Relaxed structures from a DFT study of Sn on Ge's site in GeSe2 (I-42d)

They can include metastable forms and reference structures, such as a clean host or a free molecule. Learned potentials proposed many of the starting structures, and made any amorphous part.

A periodic cell (Ge31Se64Sn, charge -2), relaxed in r2SCAN+rVV10:
96
Lattice="0 -11.5864 -9.6418 -11.5864 0 -9.6418 11.5864 0 -9.6418" pbc="T T T"
Se -1.4 -10.109 -25.29
Ge 2.921 -8.657 -24.042
Se -4.357 -10.149 -22.911
Se 1.49 -10.131 -22.86
Se -1.553 -7.266 -22.841
Ge -2.915 -11.57 -21.679
Ge 2.886 -5.763 -21.654
Se -7.362 -10.149 -20.62
Se -1.56 -4.344 -20.597
Se -1.446 -10.151 -20.476
Se 4.394 -10.191 -20.464
Se 1.397 -7.181 -20.483
Se -4.318 -7.277 -20.293
Ge 0.009 -11.581 -19.251
Ge -5.893 -11.521 -19.338
Ge -0.118 -5.757 -19.327
Ge -5.784 -5.785 -19.201
Ge 5.794 -5.8 -19.212
Sn 0.002 -0.007 -19.2
Se -4.416 -10.134 -18.099
Se 1.449 -10.135 -18.052
Se 7.221 -10.136 -18.073
Se -1.456 -7.267 -18.106
Se 1.345 -4.373 -18.07
Se -7.245 -7.227 -18.006
Se 4.338 -7.242 -18.029
Se -4.325 -4.355 -17.993
Se -10.019 -10.051 -17.91
Se -1.556 -1.544 -17.896
Ge 5.707 -8.78 -16.818
Ge -5.796 -8.676 -16.837
Ge -11.523 -8.634 -16.793
Ge 0.062 -8.615 -16.838
Ge -0.053 -2.961 -16.778
Ge -5.786 -2.911 -16.83
Se -1.481 -10.076 -15.767
Se 7.268 -7.315 -15.775
Se 4.331 -4.26 -15.776
Se -4.347 -7.218 -15.659
Se -7.243 -4.374 -15.671
Se -7.211 -10.106 -15.586
Se 4.275 -10.117 -15.565
Se 1.482 -7.28 -15.564
Se -4.383 -1.481 -15.565
Se 1.404 -1.471 -15.647
Se -10.143 -7.184 -15.526
Se -1.436 -4.409 -15.515
Ge -2.885 -8.671 -14.483
Ge 8.67 -8.706 -14.474
Ge 2.926 -2.87 -14.476
Ge -2.914 -2.931 -14.398
Ge 2.891 -8.692 -14.066
Ge 8.708 -2.9 -14.146
Se 4.653 -6.889 -13.396
Se 6.993 -4.637 -13.387
Se 1.162 -10.516 -13.335
Se -4.299 -10.114 -13.267
Se -1.448 -7.239 -13.261
Se -10.142 -4.358 -13.26
Se -7.298 -1.489 -13.259
Se 4.368 -1.419 -13.279
Se -7.236 -7.226 -13.172
Se -4.341 -4.361 -13.166
Se 1.575 -4.307 -13.19
Se -1.482 -1.453 -13.221
Ge -2.772 -11.51 -12.086
Ge 8.506 -5.835 -12.062
Ge 3.124 -5.736 -12.07
Ge -2.884 -5.832 -12.009
Ge 2.925 -0.012 -12.034
Se 1.589 -7.239 -10.981
Se 7.34 -1.441 -10.952
Se -4.338 -7.243 -10.779
Se -7.242 -4.356 -10.785
Se -1.39 -4.414 -10.843
Se -4.393 -1.388 -10.835
Se 1.45 -1.432 -10.841
Se -1.608 -10.003 -10.695
Se -9.986 -1.616 -10.676
Se 4.333 -4.288 -10.637
Ge 0.135 -5.844 -9.706
Ge 5.888 -0.052 -9.669
Se 1.468 -4.326 -8.485
Se -1.334 -7.227 -8.448
Se -4.335 -4.336 -8.412
Se -1.438 -1.455 -8.431
Se -7.221 -1.43 -8.44
Se 4.415 -1.442 -8.431
Ge -0.051 -2.978 -7.224
Ge -5.712 -2.806 -7.206
Se 1.465 -1.525 -6.116
Se -1.482 -4.324 -5.959
Se -4.267 -1.469 -5.951
Ge 2.884 -2.929 -4.842
Se -1.201 -1.14 -3.694
Ge 2.743 -0.106 -2.443

A periodic cell (Ge15Se32Sn, charge -2), relaxed in r2SCAN+rVV10:
48
Lattice="-11.5864 0 0 0 -11.5864 0 -5.7932 -5.7932 9.6418" pbc="T T T"
Ge -5.862 -5.887 0.03
Sn -0.096 -0.096 0.035
Ge -5.654 -11.483 0.059
Se -10.092 -10.016 1.129
Se -1.336 -7.227 1.062
Se -4.401 -4.346 1.104
Se -7.126 -1.439 1.116
Se -7.221 -7.291 1.303
Se -10.159 -4.287 1.324
Se -4.31 -10.116 1.382
Se -1.56 -1.569 1.421
Ge -11.523 -8.618 2.368
Ge -5.781 -2.909 2.387
Ge -5.761 -8.663 2.771
Ge -11.618 -2.917 2.808
Se -9.836 -12.743 3.462
Se -7.525 -10.362 3.525
Se -3.985 -6.914 3.501
Se -13.382 -4.677 3.532
Se -12.962 -10.011 3.614
Se -7.238 -4.262 3.648
Se -4.371 -13.147 3.708
Se -10.104 -7.252 3.657
Ge -8.645 -14.276 4.773
Ge -8.732 -8.823 4.808
Ge -14.371 -8.478 4.785
Ge -2.951 -3.108 4.831
Se -13.027 -13.132 5.849
Se -4.26 -10.077 5.817
Se -10.155 -4.253 5.811
Se -7.253 -7.271 5.882
Se -7.207 -13.01 6.178
Se -10.179 -10.079 6.205
Se -12.901 -7.273 6.201
Se -4.341 -4.356 6.283
Ge -14.443 -11.593 7.036
Ge -8.721 -5.743 7.016
Ge -8.689 -11.556 7.314
Ge -14.392 -5.825 7.338
Se -7.333 -15.901 8.269
Se -15.931 -12.932 8.287
Se -10.112 -7.13 8.329
Se -13.018 -10.233 8.356
Se -10.106 -13.051 8.497
Se -7.251 -10.085 8.493
Se -15.788 -7.365 8.463
Se -13.015 -15.907 8.55
Ge -17.269 -11.464 9.635

A periodic cell (Ge15Se32Sn), relaxed in HSE06:
48
Lattice="-11.5864 0 0 0 -11.5864 0 -5.7932 -5.7932 9.6418" pbc="T T T"
Ge -5.794 -11.586 0.017
Se -4.37 -10.146 1.23
Se -7.218 -7.249 1.196
Se -1.41 -7.247 1.199
Se -10.18 -4.346 1.204
Se -4.373 -4.346 1.204
Se -7.219 -1.455 1.214
Se -10.053 -10.035 1.285
Se -1.533 -1.544 1.273
Ge -5.789 -8.678 2.417
Ge -11.543 -8.635 2.439
Ge -11.63 -2.941 2.431
Ge -5.801 -2.908 2.418
Se -10.171 -13.069 3.582
Se -4.366 -13.08 3.649
Se -12.996 -10.1 3.589
Se -4.321 -7.26 3.604
Se -7.258 -4.324 3.617
Se -7.218 -10.089 3.657
Se -10.112 -7.208 3.658
Se -13.053 -4.363 3.66
Ge -14.464 -8.7 4.796
Ge -8.684 -8.665 4.842
Ge -8.713 -2.885 4.8
Ge -2.91 -2.918 4.843
Se -13.055 -13.059 6.03
Se -7.286 -13.008 5.983
Se -4.304 -10.162 5.983
Se -10.124 -10.121 6.023
Se -13.005 -7.274 5.979
Se -4.31 -4.391 6.047
Se -10.171 -4.323 5.976
Se -7.277 -7.208 6.053
Ge -14.475 -11.592 7.217
Ge -8.702 -11.578 7.217
Ge -14.428 -5.839 7.198
Ge -8.74 -5.745 7.196
Se -7.334 -15.841 8.343
Se -13.026 -15.973 8.426
Se -15.93 -13.006 8.423
Se -10.13 -13.006 8.44
Se -13.035 -10.164 8.428
Se -7.239 -10.163 8.413
Se -15.821 -7.317 8.372
Se -10.128 -7.193 8.443
Sn -5.793 -17.369 9.639
Ge -11.589 -11.586 9.639
Ge -5.797 -11.585 9.626

A periodic cell (Ge15Se32Sn, charge -1, net moment 1 μB), relaxed in HSE06:
48
Lattice="-11.5864 0 0 0 -11.5864 0 -5.7932 -5.7932 9.6418" pbc="T T T"
Ge -5.788 -11.586 0.019
Ge -5.781 -5.78 0.026
Sn -11.591 -11.554 0.349
Se -4.375 -10.142 1.241
Se -9.841 -9.705 1.162
Se -7.238 -7.272 1.161
Se -1.371 -7.212 1.212
Se -10.206 -4.359 1.224
Se -4.329 -4.294 1.176
Se -1.737 -1.85 1.177
Se -7.209 -1.451 1.228
Ge -5.797 -8.665 2.417
Ge -11.405 -8.549 2.409
Ge -11.756 -3.01 2.418
Ge -5.777 -2.9 2.424
Se -10.239 -13.097 3.493
Se -12.903 -10.07 3.475
Se -4.281 -7.247 3.548
Se -7.272 -4.327 3.569
Se -4.386 -13.106 3.735
Se -7.186 -10.047 3.729
Se -10.124 -7.126 3.794
Se -13.029 -4.433 3.81
Ge -14.395 -8.696 4.713
Ge -8.75 -2.883 4.737
Ge -8.669 -8.616 4.893
Ge -14.498 -2.954 4.903
Se -7.311 -12.996 5.895
Se -4.251 -10.136 5.903
Se -13.04 -13.053 6.035
Se -10.123 -10.1 6.033
Se -13.018 -7.27 5.974
Se -10.138 -4.32 5.997
Se -7.245 -7.201 6.126
Se -4.331 -4.382 6.13
Ge -14.451 -11.553 7.189
Ge -8.706 -11.597 7.185
Ge -14.486 -5.896 7.26
Ge -8.666 -5.679 7.262
Se -7.226 -10.178 8.344
Se -13.023 -16.003 8.406
Se -7.267 -15.832 8.428
Se -15.92 -12.971 8.36
Se -13.024 -10.152 8.444
Se -10.109 -7.161 8.43
Se -10.118 -12.998 8.456
Se -15.861 -7.284 8.498
Ge -5.788 -11.574 9.596

A periodic cell (Ge15Se32Sn, charge -2), relaxed in HSE06:
48
Lattice="-11.5864 0 0 0 -11.5864 0 -5.7932 -5.7932 9.6418" pbc="T T T"
Ge -5.781 -5.77 0.236
Sn -11.604 -11.544 0.552
Se -9.705 -9.604 1.111
Se -7.415 -7.454 1.075
Se -4.151 -4.1 1.117
Se -1.88 -1.962 1.114
Se -1.318 -7.222 1.202
Se -10.263 -4.347 1.233
Se -7.154 -1.449 1.237
Se -4.432 -10.143 1.254
Ge -5.916 -8.697 2.403
Ge -11.312 -8.534 2.381
Ge -11.851 -3.016 2.404
Ge -5.659 -2.854 2.418
Se -10.26 -13.114 3.435
Se -12.871 -10.066 3.378
Se -4.341 -7.262 3.47
Se -7.2 -4.325 3.477
Se -4.391 -13.062 3.845
Se -7.187 -10.095 3.816
Se -10.133 -7.13 3.861
Se -13.02 -4.442 3.879
Ge -2.811 -8.69 4.621
Ge -8.729 -2.904 4.649
Ge -14.492 -14.533 4.95
Ge -8.668 -8.631 4.936
Se -7.364 -12.993 5.852
Se -4.203 -10.134 5.863
Se -13.092 -7.262 5.94
Se -10.08 -4.335 5.955
Se -13.02 -13.056 6.073
Se -10.147 -10.089 6.07
Se -7.223 -7.214 6.143
Se -4.362 -4.355 6.156
Ge -8.77 -11.644 7.206
Ge -14.389 -11.497 7.206
Ge -14.554 -5.916 7.279
Ge -8.616 -5.658 7.27
Se -13.015 -16.04 8.344
Se -15.908 -12.93 8.299
Se -7.219 -10.221 8.271
Se -10.107 -7.145 8.368
Se -7.251 -15.846 8.485
Se -10.14 -12.998 8.524
Se -13.003 -10.142 8.508
Se -15.881 -7.268 8.579
Ge -5.782 -11.571 9.562
Ge -11.575 -5.798 9.626

A periodic cell (Ge15Se32Sn, charge +2), relaxed in HSE06:
48
Lattice="-11.5864 0 0 0 -11.5864 0 -5.7932 -5.7932 9.6418" pbc="T T T"
Ge -5.802 -5.769 0.119
Ge -11.501 -5.704 0.173
Se -10.809 -10.821 1.107
Se -4.342 -10.12 1.181
Se -1.411 -7.217 1.248
Se -7.196 -1.428 1.209
Se -7.231 -7.266 1.266
Se -4.378 -4.336 1.336
Se -10.05 -4.194 1.286
Se -0.939 -0.864 1.28
Ge -11.751 -8.926 2.347
Ge -5.774 -8.72 2.435
Ge -5.758 -2.808 2.483
Ge -11.408 -2.714 2.526
Se -10.064 -7.575 3.315
Se -13.056 -4.099 3.442
Se -4.315 -12.921 3.634
Se -7.111 -10.278 3.645
Se -10.023 -12.838 3.728
Se -13.141 -10.187 3.74
Se -4.392 -7.267 3.678
Se -7.222 -4.182 3.742
Ge -8.701 -8.93 4.693
Ge -14.469 -14.366 4.829
Ge -8.66 -14.328 4.928
Ge -14.513 -8.657 4.899
Se -12.944 -7.139 5.816
Se -7.506 -7.094 5.783
Se -10.307 -4.15 5.872
Se -4.271 -4.322 5.984
Se -13.024 -13.03 6.128
Se -4.317 -10.172 6.082
Se -10.134 -10.106 6.124
Se -7.234 -12.998 6.274
Ge -14.341 -5.752 7.104
Ge -8.987 -5.618 7.079
Ge -14.444 -11.556 7.315
Ge -8.688 -11.481 7.37
Se -7.139 -16.202 8.101
Sn -6.327 -7.06 8.235
Se -10.178 -7.179 8.37
Se -13.048 -15.902 8.457
Se -15.944 -12.932 8.537
Se -12.99 -10.131 8.503
Se -15.44 -7.398 8.454
Se -10.062 -12.935 8.585
Se -7.28 -10.011 8.738
Ge -11.594 -17.339 9.64

A periodic cell (Ge15Se32Sn, charge +1, net moment 1 μB), relaxed in HSE06:
48
Lattice="-11.5864 0 0 0 -11.5864 0 -5.7932 -5.7932 9.6418" pbc="T T T"
Ge -11.594 -5.8 0.044
Ge -5.775 -11.576 0.133
Ge -5.804 -5.802 0.161
Se -0.893 -0.814 1.044
Se -10.731 -10.774 1.079
Se -1.447 -7.316 1.188
Se -10.157 -4.277 1.167
Se -7.238 -7.278 1.33
Se -4.364 -4.335 1.326
Se -4.346 -10.149 1.358
Se -7.218 -1.405 1.352
Ge -11.466 -2.666 2.312
Ge -11.729 -8.91 2.356
Ge -5.809 -8.726 2.543
Ge -5.78 -2.861 2.524
Se -10.065 -7.55 3.328
Se -13.084 -4.039 3.337
Se -10.016 -12.95 3.614
Se -13.134 -10.215 3.694
Se -4.378 -7.284 3.748
Se -7.2 -4.297 3.743
Se -4.402 -12.962 3.751
Se -7.17 -10.204 3.801
Ge -14.417 -14.337 4.814
Ge -8.752 -8.823 4.839
Ge -8.761 -14.499 4.858
Ge -14.445 -8.678 4.91
Se -12.766 -7.219 5.732
Se -10.399 -4.357 5.752
Se -7.501 -7.064 5.965
Se -4.064 -4.495 5.964
Se -7.367 -13.051 6.097
Se -12.972 -13.045 6.132
Se -4.266 -10.158 6.12
Se -10.208 -10.123 6.146
Ge -14.058 -5.854 7.136
Ge -9.071 -5.693 7.164
Ge -14.433 -11.6 7.323
Ge -8.76 -11.588 7.319
Sn -5.782 -5.785 8
Se -15.316 -7.349 8.421
Se -12.886 -15.906 8.477
Se -7.814 -15.8 8.476
Se -15.92 -13.02 8.502
Se -7.254 -10.17 8.485
Se -10.24 -7.243 8.492
Se -10.156 -13.007 8.571
Se -13.011 -10.178 8.552

A periodic cell (Ge15Se32Sn, charge +2), relaxed in DD-RSH-CAM:
48
Lattice="-11.5864 0 0 0 -11.5864 0 -5.7932 -5.7932 9.6418" pbc="T T T"
Ge -5.805 -11.548 0.003
Ge -5.8 -5.77 0.123
Ge -11.496 -5.712 0.181
Se -10.807 -10.816 1.114
Se -4.349 -10.121 1.178
Se -1.415 -7.222 1.243
Se -7.191 -1.43 1.215
Se -7.23 -7.265 1.262
Se -4.38 -4.333 1.333
Se -10.049 -4.198 1.285
Se -0.931 -0.858 1.282
Ge -11.751 -8.919 2.348
Ge -5.777 -8.718 2.429
Ge -5.755 -2.809 2.483
Ge -11.404 -2.718 2.523
Se -10.062 -7.581 3.32
Se -13.053 -4.087 3.448
Se -4.319 -12.926 3.642
Se -7.106 -10.273 3.648
Se -10.022 -12.85 3.73
Se -13.14 -10.177 3.735
Se -4.388 -7.281 3.674
Se -7.226 -4.168 3.739
Ge -8.701 -8.935 4.695
Ge -14.474 -14.368 4.834
Ge -8.662 -14.331 4.934
Ge -14.51 -8.659 4.899
Se -12.943 -7.144 5.815
Se -7.514 -7.089 5.778
Se -10.308 -4.151 5.877
Se -4.268 -4.329 5.986
Se -13.03 -13.034 6.127
Se -4.317 -10.177 6.069
Se -10.135 -10.113 6.115
Se -7.242 -12.992 6.268
Ge -14.333 -5.751 7.098
Ge -8.989 -5.614 7.08
Ge -14.446 -11.555 7.306
Ge -8.689 -11.478 7.367
Se -7.151 -16.187 8.107
Sn -6.33 -7.049 8.234
Se -15.439 -7.393 8.438
Se -10.171 -7.168 8.378
Se -13.055 -15.911 8.469
Se -15.933 -12.925 8.542
Se -12.989 -10.145 8.5
Se -10.061 -12.923 8.584
Se -7.274 -10.031 8.741

A periodic cell (Ge15Se32Sn, charge +1, net moment 1 μB), relaxed in DD-RSH-CAM:
48
Lattice="-11.5864 0 0 0 -11.5864 0 -5.7932 -5.7932 9.6418" pbc="T T T"
Ge -11.593 -5.801 0.039
Ge -5.776 -11.577 0.131
Ge -5.802 -5.801 0.154
Se -10.737 -10.775 1.084
Se -0.887 -0.815 1.051
Se -1.434 -7.319 1.188
Se -10.171 -4.274 1.169
Se -7.225 -7.277 1.33
Se -4.376 -4.334 1.329
Se -7.215 -1.406 1.35
Se -4.355 -10.152 1.36
Ge -11.466 -2.663 2.319
Ge -11.729 -8.915 2.36
Ge -5.804 -8.724 2.547
Ge -5.785 -2.86 2.527
Se -10.065 -7.553 3.323
Se -13.085 -4.039 3.331
Se -10.015 -12.95 3.615
Se -13.136 -10.219 3.691
Se -4.374 -7.281 3.747
Se -7.202 -4.298 3.741
Se -4.403 -12.969 3.755
Se -7.167 -10.198 3.801
Ge -14.416 -14.342 4.811
Ge -8.751 -8.82 4.835
Ge -8.756 -14.495 4.853
Ge -14.445 -8.68 4.902
Se -12.777 -7.22 5.734
Se -10.389 -4.353 5.75
Se -7.508 -7.068 5.97
Se -4.058 -4.493 5.967
Se -12.984 -13.045 6.134
Se -7.375 -13.046 6.098
Se -4.255 -10.157 6.121
Se -10.199 -10.122 6.144
Ge -14.059 -5.853 7.138
Ge -9.071 -5.692 7.163
Ge -14.434 -11.6 7.331
Ge -8.759 -11.585 7.325
Sn -5.782 -5.787 8.005
Se -15.318 -7.348 8.415
Se -12.886 -15.909 8.477
Se -7.812 -15.801 8.466
Se -15.919 -13.023 8.505
Se -7.255 -10.17 8.489
Se -10.241 -7.24 8.488
Se -10.156 -13.008 8.567
Se -13.011 -10.177 8.552

A periodic cell (Ge15Se32Sn), relaxed in DD-RSH-CAM:
48
Lattice="-11.5864 0 0 0 -11.5864 0 -5.7932 -5.7932 9.6418" pbc="T T T"
Sn -11.584 -11.579 0.001
Ge -5.793 -11.585 0.021
Se -4.374 -10.145 1.234
Se -7.214 -7.246 1.193
Se -1.404 -7.246 1.196
Se -10.182 -4.347 1.204
Se -4.382 -4.346 1.204
Se -7.216 -1.456 1.213
Se -10.063 -10.032 1.289
Se -1.535 -1.543 1.272
Ge -5.793 -8.678 2.416
Ge -11.546 -8.633 2.444
Ge -11.629 -2.937 2.425
Ge -5.8 -2.905 2.42
Se -10.169 -13.08 3.586
Se -12.997 -10.102 3.587
Se -4.323 -7.27 3.604
Se -7.256 -4.321 3.616
Se -4.364 -13.084 3.651
Se -7.217 -10.088 3.658
Se -10.113 -7.21 3.66
Se -13.048 -4.352 3.658
Ge -14.46 -8.701 4.795
Ge -8.683 -8.665 4.841
Ge -8.709 -2.889 4.804
Ge -2.91 -2.92 4.845
Se -13.064 -13.058 6.032
Se -7.292 -13.005 5.986
Se -4.297 -10.161 5.982
Se -10.117 -10.121 6.021
Se -13.01 -7.274 5.981
Se -4.312 -4.39 6.046
Se -10.175 -4.322 5.972
Se -7.28 -7.208 6.053
Ge -14.475 -11.59 7.221
Ge -8.704 -11.577 7.22
Ge -14.429 -5.835 7.194
Ge -8.741 -5.742 7.188
Se -7.332 -15.855 8.345
Se -13.024 -15.981 8.426
Se -15.928 -13.005 8.423
Se -10.129 -13.008 8.44
Se -13.035 -10.164 8.43
Se -7.239 -10.167 8.416
Se -15.819 -7.31 8.369
Se -10.126 -7.182 8.44
Ge -11.588 -11.587 9.634
Ge -5.794 -11.585 9.625

A periodic cell (Ge15Se32Sn, charge -1, net moment 1 μB), relaxed in DD-RSH-CAM:
48
Lattice="-11.5864 0 0 0 -11.5864 0 -5.7932 -5.7932 9.6418" pbc="T T T"
Ge -5.788 -11.584 0.019
Ge -5.78 -5.781 0.019
Sn -11.592 -11.555 0.35
Se -4.384 -10.143 1.247
Se -9.858 -9.696 1.153
Se -7.228 -7.265 1.165
Se -1.36 -7.202 1.216
Se -10.214 -4.369 1.231
Se -4.342 -4.303 1.183
Se -1.725 -1.862 1.165
Se -7.2 -1.447 1.231
Ge -5.79 -8.657 2.422
Ge -11.407 -8.546 2.414
Ge -11.752 -3.01 2.42
Ge -5.786 -2.906 2.427
Se -10.242 -13.098 3.504
Se -12.898 -10.074 3.478
Se -4.272 -7.251 3.557
Se -7.279 -4.325 3.577
Se -4.383 -13.117 3.724
Se -7.186 -10.041 3.718
Se -10.124 -7.126 3.793
Se -13.026 -4.433 3.806
Ge -14.385 -8.698 4.717
Ge -8.755 -2.883 4.744
Ge -8.665 -8.611 4.886
Ge -14.498 -2.96 4.898
Se -7.32 -12.998 5.9
Se -4.247 -10.129 5.905
Se -13.044 -13.055 6.025
Se -10.118 -10.098 6.017
Se -13.031 -7.269 5.993
Se -10.133 -4.323 6.007
Se -7.247 -7.202 6.125
Se -4.332 -4.38 6.126
Ge -14.45 -11.555 7.178
Ge -8.709 -11.59 7.178
Ge -14.497 -5.89 7.269
Ge -8.66 -5.681 7.265
Se -15.923 -12.963 8.348
Se -7.222 -10.186 8.334
Se -13.019 -16.007 8.403
Se -7.268 -15.835 8.432
Se -13.027 -10.16 8.442
Se -10.109 -7.154 8.429
Se -10.115 -12.993 8.452
Se -15.863 -7.286 8.504
Ge -5.786 -11.573 9.591

A periodic cell (Ge15Se32Sn, charge -2), relaxed in HSE06:
48
Lattice="-11.5864 0 0 0 -11.5864 0 -5.7932 -5.7932 9.6418" pbc="T T T"
Ge -5.787 -11.589 0.009
Ge -5.78 -5.771 0.097
Sn -11.623 -11.532 0.655
Se -9.711 -9.543 1.08
Se -7.306 -7.338 1.1
Se -4.249 -4.223 1.129
Se -1.872 -2.033 1.106
Se -4.394 -10.142 1.246
Se -1.334 -7.199 1.202
Se -10.241 -4.371 1.23
Se -7.182 -1.45 1.248
Ge -5.837 -8.665 2.401
Ge -11.307 -8.515 2.362
Ge -11.852 -3.048 2.393
Ge -5.725 -2.897 2.42
Se -10.272 -13.127 3.44
Se -12.866 -10.062 3.361
Se -4.29 -7.242 3.497
Se -7.251 -4.336 3.52
Se -4.385 -13.112 3.786
Se -7.189 -10.042 3.758
Se -10.159 -7.102 3.869
Se -13.005 -4.471 3.896
Ge -14.356 -8.682 4.645
Ge -8.774 -2.912 4.688
Ge -8.668 -8.596 4.909
Ge -14.498 -2.982 4.935
Se -7.345 -13.004 5.831
Se -4.213 -10.112 5.847
Se -13.037 -13.05 6.031
Se -10.129 -10.095 6.026
Se -13.072 -7.264 5.996
Se -10.108 -4.353 6.011
Se -7.227 -7.213 6.156
Se -4.356 -4.36 6.187
Ge -8.727 -11.622 7.158
Ge -14.429 -11.517 7.166
Ge -14.561 -5.92 7.331
Ge -8.613 -5.66 7.307
Se -15.921 -12.943 8.29
Se -7.211 -10.2 8.259
Se -13.017 -16.023 8.379
Se -10.112 -7.153 8.407
Se -7.228 -15.854 8.5
Se -10.122 -12.988 8.472
Se -13.017 -10.145 8.459
Se -15.899 -7.242 8.641
Ge -5.785 -11.568 9.555

A periodic cell (Ge15Se32Sn, charge -2), relaxed in DD-RSH-CAM:
48
Lattice="-11.5864 0 0 0 -11.5864 0 -5.7932 -5.7932 9.6418" pbc="T T T"
Ge -5.787 -0.004 0.005
Ge -5.781 -5.771 0.098
Sn -11.62 -11.533 0.649
Se -9.711 -9.546 1.085
Se -7.303 -7.343 1.097
Se -4.253 -4.218 1.127
Se -1.873 -2.03 1.109
Se -4.404 -10.14 1.242
Se -1.326 -7.202 1.199
Se -10.251 -4.367 1.229
Se -7.176 -1.455 1.241
Ge -5.842 -8.666 2.403
Ge -11.304 -8.515 2.363
Ge -11.856 -3.045 2.394
Ge -5.722 -2.895 2.42
Se -10.274 -13.133 3.439
Se -12.865 -10.056 3.36
Se -4.292 -7.247 3.492
Se -7.25 -4.331 3.516
Se -4.386 -13.116 3.791
Se -7.187 -10.04 3.764
Se -10.157 -7.108 3.872
Se -13.006 -4.466 3.897
Ge -14.358 -8.683 4.64
Ge -8.77 -2.91 4.683
Ge -8.667 -8.597 4.913
Ge -14.498 -2.981 4.936
Se -7.353 -12.999 5.831
Se -4.205 -10.117 5.844
Se -13.045 -13.052 6.039
Se -10.123 -10.092 6.034
Se -13.082 -7.264 5.991
Se -10.1 -4.35 6.004
Se -7.235 -7.211 6.159
Se -4.347 -4.362 6.187
Ge -8.728 -11.624 7.164
Ge -14.427 -11.514 7.172
Ge -14.558 -5.92 7.331
Ge -8.615 -5.658 7.307
Se -15.917 -12.939 8.293
Se -7.213 -10.204 8.263
Se -13.017 -16.025 8.38
Se -10.108 -7.15 8.407
Se -7.228 -15.859 8.498
Se -10.125 -12.987 8.473
Se -13.013 -10.146 8.459
Se -15.898 -7.24 8.636
Ge -5.784 -11.569 9.554
